Relaxed structures: Pb3Sn2HgTe6

In Pb3Sn2HgTe6, every Hg atom was replaced by Be, Zn or Cd. Each began in the structure of Pb3Sn2HgTe6, and the atoms and the lattice relaxed within its symmetry.

Pb3Sn2BeTe6 (C2/m), unstable to distortion according to a learned potential, relaxed in PBEsol (GPAW):
{"group": "C2/m", "cell": {"a": 19.261, "b": 4.415, "c": 8.855, "beta": 106.65}, "sites": [["Be", "2c", 0, 0, 0.5], ["Pb", "2a", 0, 0, 0], ["Pb", "4i", 0.1706, 0.5, 0.3577], ["Sn", "4i", 0.1611, 0.5, 0.8425], ["Te", "4i", 0.0055, 0.5, 0.2779], ["Te", "4i", 0.1346, 0, 0.589], ["Te", "4i", 0.172, 0, 0.1002]]}

Pb3Sn2ZnTe6 (C2/m), unstable to distortion according to a learned potential, relaxed in PBEsol (GPAW):
{"group": "C2/m", "cell": {"a": 19.265, "b": 4.424, "c": 8.892, "beta": 104.31}, "sites": [["Pb", "2a", 0, 0, 0], ["Pb", "4i", 0.1693, 0.5, 0.3362], ["Sn", "4i", 0.1628, 0.5, 0.8306], ["Te", "4i", 0.002, 0.5, 0.2745], ["Te", "4i", 0.1514, 0, 0.582], ["Te", "4i", 0.1696, 0, 0.0808], ["Zn", "2c", 0, 0, 0.5]]}

Pb3Sn2CdTe6 (C2/m), relaxed in PBEsol (GPAW):
{"group": "C2/m", "cell": {"a": 19.452, "b": 4.46, "c": 8.915, "beta": 103.74}, "sites": [["Cd", "2c", 0, 0, 0.5], ["Pb", "2a", 0, 0, 0], ["Pb", "4i", 0.1675, 0.5, 0.3339], ["Sn", "4i", 0.1651, 0.5, 0.8313], ["Te", "4i", 0.0004, 0.5, 0.7348], ["Te", "4i", 0.1603, 0, 0.5849], ["Te", "4i", 0.1688, 0, 0.0784]]}
